Relaxed structures: Ta4Mo

In Ta4Mo, every Mo atom was replaced by Cr or W. Each began in the structure of Ta4Mo, and the atoms and the lattice relaxed within its symmetry.

Ta4Mo (R-3m), relaxed in LDA (SIESTA):
{"group": "R-3m", "cell": {"a": 4.544, "c": 14.006}, "sites": [["Mo", "3a", 0, 0, 0], ["Ta", "6c", 0, 0, 0.1952], ["Ta", "6c", 0, 0, 0.3971]]}

Ta4W (R-3m), relaxed in optB86b-vdW (VASP):
{"group": "R-3m", "cell": {"a": 4.616, "c": 14.186}, "sites": [["Ta", "6c", 0, 0, 0.1957], ["Ta", "6c", 0, 0, 0.3975], ["W", "3a", 0, 0, 0]]}
